Relaxed structures: AsTe

Superlattices of AsTe and MnTe were built with (111) interfaces. Each has n planes of As and then n of Mn, and n was varied. Each stands free: its atoms and lattice relaxed, so the two kinds of layer share one in-plane lattice. The two pure crystals are given unstrained, in the same structure.

AsTe (Fm-3m), unstable to distortion according to a learned potential, relaxed in PBEsol (VASP):
{"group": "Fm-3m", "cell": {"a": 5.851}, "sites": [["As", "4a", 0, 0, 0], ["Te", "4b", 0, 0, 0.5]]}

AsTe (Fm-3m), unstable to distortion according to a learned potential, relaxed in TM (VASP):
{"group": "Fm-3m", "cell": {"a": 5.831}, "sites": [["As", "4a", 0, 0, 0], ["Te", "4b", 0, 0, 0.5]]}

MnAsTe2 (R-3m), 1 + 1 superlattice, spin-polarized, relaxed in TM (VASP):
{"group": "R-3m", "cell": {"a": 4.044, "c": 20.109}, "sites": [["As", "3b", 0, 0, 0.5], ["Mn", "3a", 0, 0, 0], ["Te", "6c", 0, 0, 0.2547]]}

MnAsTe2 (R-3m), 2 + 2 superlattice, spin-polarized, relaxed in PBEsol (VASP):
{"group": "R-3m", "cell": {"a": 3.886, "c": 42.238}, "sites": [["As", "6c", 0, 0, 0.3756], ["Mn", "6c", 0, 0, 0.1283], ["Te", "3a", 0, 0, 0], ["Te", "3b", 0, 0, 0.5], ["Te", "6c", 0, 0, 0.2424]]}

MnAsTe2 (R-3m), 4 + 4 superlattice, spin-polarized, relaxed in PBEsol (VASP):
{"group": "R-3m", "cell": {"a": 3.976, "c": 82.368}, "sites": [["As", "6c", 0, 0, 0.0644], ["As", "6c", 0, 0, 0.3122], ["Mn", "6c", 0, 0, 0.1863], ["Mn", "6c", 0, 0, 0.4411], ["Te", "3a", 0, 0, 0], ["Te", "3b", 0, 0, 0.5], ["Te", "6c", 0, 0, 0.1274], ["Te", "6c", 0, 0, 0.244], ["Te", "6c", 0, 0, 0.3777]]}

MnTe (Fm-3m), spin-polarized, not the ground state, relaxed in PBEsol (VASP):
{"group": "Fm-3m", "cell": {"a": 5.59}, "sites": [["Mn", "4a", 0, 0, 0], ["Te", "4b", 0, 0, 0.5]]}

MnTe (Fm-3m), spin-polarized, not the ground state, relaxed in TM (VASP):
{"group": "Fm-3m", "cell": {"a": 5.676}, "sites": [["Mn", "4a", 0, 0, 0], ["Te", "4b", 0, 0, 0.5]]}
